Crystal record: Pb4TeSSe2 (I4/mmm)

This crystal was built from Pb2SSe (Pmm2; itself made from PbS by substitution) by replacing 50% of the S by Te in an ordered pattern.

Method
We optimised the atoms and lattice with plane-wave r2SCAN in VASP, keeping the symmetry. For comparison we relaxed it with PBEsol (VASP), the machine-learned potential MACE-MPA-0 and LAK (VASP).

Computing times, on virtual CPUs of a shared server
Method | k-points | One run
r2SCAN (VASP) | 5×5×5 | not given
r2SCAN (GPAW) | 5×5×5 | 13 min on 8 CPUs
PBEsol (VASP) | 5×5×5 | not given
LAK (VASP) | 5×5×5 | not given
B3LYP (PySCF) | 3×3×3 | not given
MACE-MPA-0 | n/a | under 1 s on 1 CPU
One run is the wall time to compute the 8-atom cell from scratch, at fixed geometry with those k-points, plus any analysis of its bands, orbitals and charges, which differs between methods.

Spin-orbit coupling is left out of the properties listed below, though the crystal holds Pb and Te. The formation energy's elemental references include the S8 molecule.

Structure
The crystal is tetragonal (I4/mmm). Its primitive cell in POSCAR format:
Pb4TeSSe2
1.0
-4.4156 0 -4.4156
4.4156 0 -4.4156
0 -6.2067 -4.4156
Te S Se Pb
1 1 2 4
Direct
0.125 0.125 0.5
0.625 0.625 0.5
0.375 0.875 0
0.875 0.375 0
0.8602 0.8602 0.0296
0.3898 0.3898 0.9704
0.625 0.125 0.5
0.125 0.625 0.5

Properties
Band gap (eV): r2SCAN gives 0.48, PBEsol gives 0.00, LAK gives 0.90
Formation energy (eV/atom): r2SCAN gives −0.607, PBEsol gives −0.471, MACE-MPA-0 gives −0.508, LAK gives −0.649
Volume per atom (Å³): r2SCAN gives 30.25, PBEsol gives 29.12, MACE-MPA-0 gives 30.96, LAK gives 32.14
Bulk modulus (GPa): PBEsol gives 52, MACE-MPA-0 gives 43
Harmonic-mean electron mass (m_e): r2SCAN gives 0.150, LAK gives 0.183
Harmonic-mean hole mass (m_e): r2SCAN gives 0.12, LAK gives 0.16

In r2SCAN the gap is direct in this ordered cell; the valence edge is mainly Te p and Pb s; the conduction edge is mainly Pb p and Se s.

Stability
The polar vibrations of monochalcogenides of Ge, Sn or Pb are sensitive to the pseudopotential, the basis and, with a narrow gap or none, the k-mesh. Under one functional, two programs can differ on them by tens of cm⁻¹, and even on whether the cell is stable, so a difference between methods needn't come from the functional. At 0 K, PBEsol finds it unstable, with imaginary vibration at the zone centre (down to 38i cm⁻¹).